IrSbTe (P21/c)

This crystal was modelled from IrPTe (P21/c) by replacing P by Sb.

Method
r2SCAN: meta-GGA DFT (VASP), gave the structure
HSE06: hybrid DFT (VASP), at the r2SCAN geometry
PBEsol: plane-wave DFT (VASP), relaxed for itself
PET-MAD-S 1.6: machine-learned potential, relaxed for itself

Computing times, on virtual CPUs of a shared Intel Xeon server
Method | k-points | One run
r2SCAN (VASP) | 5×5×5 | 3.6 min on 4 CPUs
PBEsol (VASP) | 5×5×5 | 2.7 min on 2 CPUs
revTPSS (VASP) | 5×5×5 | 2.6 min on 6 CPUs
mBEEF (VASP) | 5×5×5 | 3.2 min on 4 CPUs
HSE06 (VASP) | 3×3×3 | 12 min on 16 CPUs
PET-MAD-S 1.6 | n/a | under 1 s on 1 CPU
One run is the wall time to compute the 12-atom cell from scratch, at fixed geometry with those k-points, plus any analysis of its bands, orbitals and charges, which differs between methods.

Spin-orbit coupling is left out of the properties listed below, though the crystal holds Ir, Sb and Te. The density of states is a broadened average over interpolated bands, and can be 20% or more from the value at the Fermi level itself.

Structure
data_IrSbTe
_symmetry_space_group_name_H-M 'P21/c'
_symmetry_Int_Tables_number 14
_cell_length_a 6.698
_cell_length_b 6.439
_cell_length_c 6.687
_cell_angle_alpha 90
_cell_angle_beta 104.83
_cell_angle_gamma 90
loop_
_atom_site_label
_atom_site_fract_x
_atom_site_fract_y
_atom_site_fract_z
Sb1 0.136 0.3663 0.3638
Te1 0.6444 0.1292 0.3547
Ir1 0.2481 0.003 0.2504

Properties
Property | r2SCAN | HSE06 | PBEsol | PET-MAD-S 1.6
Band gap (eV) | 0.07 | 0.45 | 0.00 | n/a
Formation energy (eV/atom) | −0.498 | n/a | −0.418 | −0.483
Volume per atom (Å³) | 23.23 | n/a | 22.80 | 23.40
Bulk modulus (GPa) | 127 | n/a | 132 | 114
Density of states within 0.4 eV of E_F (states/eV per atom) | n/a | n/a | 0.09 | n/a
Shear modulus (GPa) | 77 | n/a | 73 | 68
Debye temperature from elasticity (K) | 314 | n/a | 304 | 294
Highest phonon at Γ (cm⁻¹) | n/a | n/a | 228 | 212

In Quantum ESPRESSO, PBEsol gives a formation energy of −0.375 eV/atom (while in VASP it gives −0.418 eV/atom).

Stability
At 0 K, PBEsol finds no imaginary vibration at the zone centre.